Nb2VAu9 (P-3m1)

This crystal was derived from VRh3 (Pm-3m) by replacing Rh by Au, then replacing 66.7% of the V by Nb in an ordered pattern.

PBEsol: plane-wave DFT, gave the structure
HSE06: hybrid DFT, relaxed for itself
PET-OMat-S: machine-learned potential, relaxed for itself
r2SCAN: meta-GGA DFT, relaxed for itself

Computing times, on virtual CPUs of a shared Intel Xeon server
Method | k-points | One run
PBEsol | 6×6×5 | 3.1 min on 1 CPU
r2SCAN | 6×6×5 | 2.6 min on 1 CPU
HSE06 | 6×6×5 | 2.5 min on 16 CPUs
HSEsol | 6×6×5 | 2.5 min on 16 CPUs
PET-OMat-S | n/a | under 1 s on 1 CPU
PBEsol+DMFT (w2dynamics) | 6×6×6 | not given
One run is the wall time to compute the 12-atom cell from scratch, at fixed geometry with those k-points, plus any analysis of its bands, orbitals and charges, which differs between methods. DMFT's k-points and times are for primitive cells, which can have fewer atoms, and one run covers its bands and all the iterations of its loop.

PBEsol: This metal's shear constants change too much with the k-mesh or smearing to give. HSE06 tends to make a metal's bands too wide and its moments too large, so a GGA is often nearer to measurement. The density of states is a broadened average over interpolated bands, and can be 20% or more from the value at the Fermi level itself. The spins were started parallel, and another order may lie lower.

The crystal is trigonal, P-3m1 (No. 164), with a = 5.780 Å, c = 7.138 Å. Its sites are Nb 2d (2/3, 1/3, 0.339); V 1a (0, 0, 0); Au 6i (0.1662, 0.3324, 0.332), 3e (0, 1/2, 0).

At 0 K, PBEsol finds no imaginary vibration at the zone centre. In PBEsol it is unstable against its elements.

Property | PBEsol | HSE06 | PET-OMat-S | r2SCAN
Formation energy (eV/atom) | 0.164 | n/a | 0.139 | 0.118
Spin moment per atom (μB) | 0.61 | 0.78 | n/a | 0.73
Volume per atom (Å³) | 17.21 | n/a | 18.01 | 17.77
Bulk modulus (GPa) | 167 | n/a | 145 | 151
Density of states within 0.4 eV of E_F (states/eV per atom) | 1.19 | 0.47 | n/a | 0.80

It has no band gap in PBEsol, and the states at the Fermi level are mainly Nb d and Au d. It has none in HSE06 or HSEsol either. Dynamical mean-field theory (PBEsol+DMFT in w2dynamics; U = 3 eV and J = 0.48 eV on Nb d; U = 4.9 eV and J = 0.64 eV on V d) describes the paramagnet at 600 K. Such results depend on U and J. The paramagnet is a metal whose carriers scatter strongly off the large moments of V, so no mass enhancement is given. It has unscreened d moments of up to 3.4 μB.